Relaxed structures: SnGeSe2

Biaxial strain was applied to SnGeSe2 in the (100) plane. Positive strain is tensile. The atoms and the rest of the lattice relaxed, so that the only stress is the imposed one.

SnGeSe2 (Cmc21), +0.8% biaxial strain in the (100) plane, relaxed in rev-vdW-DF2 (Quantum ESPRESSO):
{"group": "Cmc2_1", "cell": {"a": 5.853, "b": 5.942, "c": 11.987}, "sites": [["Ge", "4a", 0, 0.0276, 0.5049], ["Se", "4a", 0, 0.0158, 0.7229], ["Se", "4a", 0, 0.4709, 0.4852], ["Sn", "4a", 0, 0.4778, 0.2455]]}

SnGeSe2 (Cmc21), +1.6% biaxial strain in the (100) plane, relaxed in rev-vdW-DF2 (Quantum ESPRESSO):
{"group": "Cmc2_1", "cell": {"a": 5.849, "b": 5.989, "c": 12.082}, "sites": [["Ge", "4a", 0, 0.0284, 0.5058], ["Se", "4a", 0, 0.0175, 0.7216], ["Se", "4a", 0, 0.4674, 0.4848], ["Sn", "4a", 0, 0.4742, 0.2464]]}

SnGeSe2 (Cmc21), +2.4% biaxial strain in the (100) plane, relaxed in rev-vdW-DF2 (Quantum ESPRESSO):
{"group": "Cmc2_1", "cell": {"a": 5.845, "b": 6.037, "c": 12.177}, "sites": [["Ge", "4a", 0, 0.027, 0.5064], ["Se", "4a", 0, 0.0181, 0.7205], ["Se", "4a", 0, 0.4613, 0.4842], ["Sn", "4a", 0, 0.4696, 0.2474]]}

SnGeSe2 (Cmc21), +2.4% biaxial strain in the (100) plane, other dimensions held, relaxed in rev-vdW-DF2 (Quantum ESPRESSO):
{"group": "Cmc2_1", "cell": {"a": 5.853, "b": 6.037, "c": 12.177}, "sites": [["Ge", "4a", 0, 0.0265, 0.5064], ["Se", "4a", 0, 0.0178, 0.7204], ["Se", "4a", 0, 0.4606, 0.4841], ["Sn", "4a", 0, 0.4696, 0.2476]]}
